Ga2Al2Te3O3 (Cm)

This crystal was built from GaAlS3 (Cmc21) by replacing 50% of the S by Te in an ordered pattern, then replacing S by O.

We optimised the atoms and lattice with plane-wave rVV10 in the DFT code, keeping the symmetry.

Computing times, on virtual CPUs of a shared AMD EPYC server
Method | k-points | One run
rVV10 | 9×6×9 | 4 min on 1 CPU
HSE06 | 5×3×5 | 1.9 min on 2 CPUs
One run is the wall time to compute the 10-atom cell from scratch, at fixed geometry with those k-points, plus any analysis of its bands, orbitals and charges, which differs between methods.

An atom moved by 1.7 Å as the cell relaxed, so its bonds may not be those that it was built with. The cell's proportions changed by 65% as it relaxed. A machine-learned potential finds that this structure, once disturbed, distorts and gains at least 74 meV per atom. The density of states is a broadened average over interpolated bands, and can be 20% or more from the value at the Fermi level itself. The geometry comes from the rVV10 functional, which tends to make lattice constants too large, by up to about 3%.

{"space_group": "Cm (No. 8)", "abc_angstrom": [21.639, 2.987, 6.839], "angles": [90, 105.92, 90], "sites": [["Al", "2a", 0.3305, 0, 0.2627], ["Al", "2a", 0.7073, 0, 0.3622], ["O", "2a", 0.1723, 0, 0.2323], ["O", "2a", 0.8506, 0, 0.1238], ["Te", "2a", 0.2175, 0, 0.7397], ["O", "2a", 0.789, 0, 0.3603], ["Te", "2a", 0.4542, 0, 0.5483], ["Te", "2a", 0.5082, 0, 0.1898], ["Ga", "2a", 0.1041, 0, 0.948], ["Ga", "2a", 0.8662, 0, 0.854]]}

Property | rVV10
Formation energy (eV/atom) | −1.302
Volume per atom (Å³) | 21.25
Density of states at E_F (states/eV per atom) | 0.28
Highest phonon at Γ (cm⁻¹) | 782

It has no band gap in rVV10, and the states at the Fermi level are mainly Te p. With 12×8×12 k-points in place of 9×6×9, rVV10 gives a density of states at E_F of 0.23 states/eV per atom. r2SCAN+rVV10 in a DFT program has no result, as its relaxation didn't settle in 14 steps.

At 0 K, rVV10 finds it unstable, with imaginary vibration at the zone centre (down to 67i cm⁻¹).